Relaxed structures: ZnAl2SnO6

Biaxial strain was applied to ZnAl2SnO6 in the (0001) plane. Positive strain is tensile. Indices refer to the conventional cell of the ordered crystal (P-3m1). The atoms and the rest of the lattice relaxed, so that the only stress is the imposed one.

ZnAl2SnO6 (P-3m1), relaxed in r2SCAN+D3(BJ) (VASP):
{"group": "P-3m1", "cell": {"a": 3.089, "c": 13.414}, "sites": [["Al", "2d", "1/3", "2/3", 0.21], ["O", "2c", 0, 0, 0.2488], ["O", "2d", "1/3", "2/3", 0.0834], ["O", "2d", "1/3", "2/3", 0.4227], ["Sn", "1b", 0, 0, 0.5], ["Zn", "1a", 0, 0, 0]]}

ZnAl2SnO6 (P-3m1), relaxed in rev-vdW-DF2 (VASP):
{"group": "P-3m1", "cell": {"a": 3.118, "c": 13.504}, "sites": [["Al", "2d", "1/3", "2/3", 0.2103], ["O", "2c", 0, 0, 0.2487], ["O", "2d", "1/3", "2/3", 0.0832], ["O", "2d", "1/3", "2/3", 0.4218], ["Sn", "1b", 0, 0, 0.5], ["Zn", "1a", 0, 0, 0]]}

ZnAl2SnO6 (P-3m1), relaxed in vdW-DF2 (VASP):
{"group": "P-3m1", "cell": {"a": 3.177, "c": 13.937}, "sites": [["Al", "2d", "1/3", "2/3", 0.2075], ["O", "2c", 0, 0, 0.2437], ["O", "2d", "1/3", "2/3", 0.0832], ["O", "2d", "1/3", "2/3", 0.423], ["Sn", "1b", 0, 0, 0.5], ["Zn", "1a", 0, 0, 0]]}

ZnAl2SnO6 (P-3m1), +0.8% biaxial strain in the (0001) plane, relaxed in r2SCAN+D3(BJ) (VASP):
{"group": "P-3m1", "cell": {"a": 3.113, "c": 13.258}, "sites": [["Al", "2d", "1/3", "2/3", 0.2118], ["O", "2c", 0, 0, 0.2501], ["O", "2d", "1/3", "2/3", 0.0836], ["O", "2d", "1/3", "2/3", 0.4228], ["Sn", "1b", 0, 0, 0.5], ["Zn", "1a", 0, 0, 0]]}

ZnAl2SnO6 (P-3m1), +0.8% biaxial strain in the (0001) plane, relaxed in rev-vdW-DF2 (VASP):
{"group": "P-3m1", "cell": {"a": 3.143, "c": 13.308}, "sites": [["Al", "2d", "1/3", "2/3", 0.2128], ["O", "2c", 0, 0, 0.2505], ["O", "2d", "1/3", "2/3", 0.0836], ["O", "2d", "1/3", "2/3", 0.4216], ["Sn", "1b", 0, 0, 0.5], ["Zn", "1a", 0, 0, 0]]}

ZnAl2SnO6 (P-3m1), +0.8% biaxial strain in the (0001) plane, relaxed in vdW-DF2 (VASP):
{"group": "P-3m1", "cell": {"a": 3.203, "c": 13.794}, "sites": [["Al", "2d", "1/3", "2/3", 0.2091], ["O", "2c", 0, 0, 0.2447], ["O", "2d", "1/3", "2/3", 0.0834], ["O", "2d", "1/3", "2/3", 0.4229], ["Sn", "1b", 0, 0, 0.5], ["Zn", "1a", 0, 0, 0]]}

ZnAl2SnO6 (P-3m1), +1.6% biaxial strain in the (0001) plane, relaxed in r2SCAN+D3(BJ) (VASP):
{"group": "P-3m1", "cell": {"a": 3.138, "c": 13.031}, "sites": [["Al", "2d", "1/3", "2/3", 0.2149], ["O", "2c", 0, 0, 0.2528], ["O", "2d", "1/3", "2/3", 0.0844], ["O", "2d", "1/3", "2/3", 0.4225], ["Sn", "1b", 0, 0, 0.5], ["Zn", "1a", 0, 0, 0]]}

ZnAl2SnO6 (P-3m1), +1.6% biaxial strain in the (0001) plane, relaxed in rev-vdW-DF2 (VASP):
{"group": "P-3m1", "cell": {"a": 3.168, "c": 13.094}, "sites": [["Al", "2d", "1/3", "2/3", 0.2157], ["O", "2c", 0, 0, 0.2527], ["O", "2d", "1/3", "2/3", 0.0842], ["O", "2d", "1/3", "2/3", 0.4212], ["Sn", "1b", 0, 0, 0.5], ["Zn", "1a", 0, 0, 0]]}

ZnAl2SnO6 (P-3m1), +1.6% biaxial strain in the (0001) plane, relaxed in vdW-DF2 (VASP):
{"group": "P-3m1", "cell": {"a": 3.228, "c": 13.632}, "sites": [["Al", "2d", "1/3", "2/3", 0.211], ["O", "2c", 0, 0, 0.2461], ["O", "2d", "1/3", "2/3", 0.0836], ["O", "2d", "1/3", "2/3", 0.4228], ["Sn", "1b", 0, 0, 0.5], ["Zn", "1a", 0, 0, 0]]}

ZnAl2SnO6 (P-3m1), +2.4% biaxial strain in the (0001) plane, relaxed in r2SCAN+D3(BJ) (VASP):
{"group": "P-3m1", "cell": {"a": 3.163, "c": 12.813}, "sites": [["Al", "2d", "1/3", "2/3", 0.2178], ["O", "2c", 0, 0, 0.2553], ["O", "2d", "1/3", "2/3", 0.085], ["O", "2d", "1/3", "2/3", 0.4224], ["Sn", "1b", 0, 0, 0.5], ["Zn", "1a", 0, 0, 0]]}

ZnAl2SnO6 (P-3m1), +2.4% biaxial strain in the (0001) plane, relaxed in rev-vdW-DF2 (VASP):
{"group": "P-3m1", "cell": {"a": 3.193, "c": 12.845}, "sites": [["Al", "2d", "1/3", "2/3", 0.2193], ["O", "2c", 0, 0, 0.2554], ["O", "2d", "1/3", "2/3", 0.085], ["O", "2d", "1/3", "2/3", 0.4208], ["Sn", "1b", 0, 0, 0.5], ["Zn", "1a", 0, 0, 0]]}

ZnAl2SnO6 (P-3m1), +2.4% biaxial strain in the (0001) plane, relaxed in vdW-DF2 (VASP):
{"group": "P-3m1", "cell": {"a": 3.253, "c": 13.421}, "sites": [["Al", "2d", "1/3", "2/3", 0.2139], ["O", "2c", 0, 0, 0.2484], ["O", "2d", "1/3", "2/3", 0.0843], ["O", "2d", "1/3", "2/3", 0.4224], ["Sn", "1b", 0, 0, 0.5], ["Zn", "1a", 0, 0, 0]]}

ZnAl2SnO6 (P-3m1), +2.4% biaxial strain in the (0001) plane, other dimensions held, relaxed in r2SCAN+D3(BJ) (VASP):
{"group": "P-3m1", "cell": {"a": 3.163, "c": 13.412}, "sites": [["Al", "2d", "1/3", "2/3", 0.2093], ["O", "2c", 0, 0, 0.2466], ["O", "2d", "1/3", "2/3", 0.0822], ["O", "2d", "1/3", "2/3", 0.4249], ["Sn", "1b", 0, 0, 0.5], ["Zn", "1a", 0, 0, 0]]}

ZnAl2SnO6 (P-3m1), +2.4% biaxial strain in the (0001) plane, other dimensions held, relaxed in rev-vdW-DF2 (VASP):
{"group": "P-3m1", "cell": {"a": 3.193, "c": 13.503}, "sites": [["Al", "2d", "1/3", "2/3", 0.2096], ["O", "2c", 0, 0, 0.2462], ["O", "2d", "1/3", "2/3", 0.0819], ["O", "2d", "1/3", "2/3", 0.4239], ["Sn", "1b", 0, 0, 0.5], ["Zn", "1a", 0, 0, 0]]}

ZnAl2SnO6 (P-3m1), +2.4% biaxial strain in the (0001) plane, other dimensions held, relaxed in vdW-DF2 (VASP):
{"group": "P-3m1", "cell": {"a": 3.253, "c": 13.936}, "sites": [["Al", "2d", "1/3", "2/3", 0.2068], ["O", "2c", 0, 0, 0.2415], ["O", "2d", "1/3", "2/3", 0.082], ["O", "2d", "1/3", "2/3", 0.425], ["Sn", "1b", 0, 0, 0.5], ["Zn", "1a", 0, 0, 0]]}
